Relaxed structures: In2GaAs3

One point defect at a time was put into In2GaAs3: In vacancy; As interstitial. The perfect cell has 30 atoms. Its lattice was held, and the atoms relaxed.

A neutral In vacancy in In2GaAs3 (I-4m2), 30-atom cell, relaxed in PBEsol (VASP):
29
Lattice="-8.4079 4.2039 0 4.2039 8.4079 0 2.102 -6.3059 -8.9418" pbc="T T T"
Ga 2.096 -6.218 -8.894
Ga -2.096 -2.19 -8.894
Ga 2.071 -2.153 -8.886
Ga -2.102 2.102 -8.922
Ga 2.133 2.153 -8.886
As -2.157 -0.032 -7.577
As 2.102 0 -7.573
As -2.047 4.236 -7.577
As 1.765 -4.187 -7.442
As 2.439 4.187 -7.442
In -4.353 0.033 -6.053
In 0.149 4.171 -6.053
In -0.025 -0.179 -5.972
In -4.179 4.383 -5.972
As -0.01 -2.554 -4.685
As -4.194 6.758 -4.685
As 0.036 2.023 -4.465
As -4.24 2.181 -4.465
As 0 6.306 -4.472
In -6.442 2.1 -2.975
In 2.238 2.103 -2.975
In -2.202 6.349 -2.984
In 2.202 6.263 -2.984
In -2.102 2.102 -2.911
As -2.122 4.247 -1.361
As 2.122 8.365 -1.361
As -6.306 4.204 -1.344
As 2.081 4.179 -1.321
As -2.081 8.433 -1.321

A neutral As interstitial in In2GaAs3 (I-4m2), 30-atom cell, relaxed in PBEsol (VASP):
31
Lattice="-8.4079 4.2039 0 4.2039 8.4079 0 2.102 -6.3059 -8.9418" pbc="T T T"
Ga 2.38 -2.11 -8.886
Ga -1.338 -1.463 -8.923
Ga 2.039 1.849 -8.887
Ga 6.162 2.101 -8.884
As 2.114 -4.203 -7.626
As 2.103 -0.128 -7.488
As -1.972 0.337 -7.51
As -2.098 4.278 -7.532
As 1.906 3.829 -7.45
In -4.17 0.029 -6.093
In 4.156 4.204 -6.145
In -4.189 4.222 -5.985
In 0.063 0.144 -5.868
In -0.125 4.132 -5.824
As -0.187 -2.118 -4.612
As -4.22 2.105 -4.479
As -4.233 6.355 -4.491
As 0.05 6.373 -4.527
As -0.121 2.112 -4.183
In -6.473 2.057 -3.152
In -2.076 6.488 -3.038
In 2.069 6.337 -2.877
In 2.142 2.138 -2.844
In -2.34 2.191 -2.643
As -6.665 4.105 -1.488
As -1.602 4.442 -1.468
As -2.053 8.502 -1.392
As 2.287 4.25 -1.317
As 1.994 8.387 -1.256
As -4.662 2.933 -0.646
Ga -4.062 8.608 -0.023
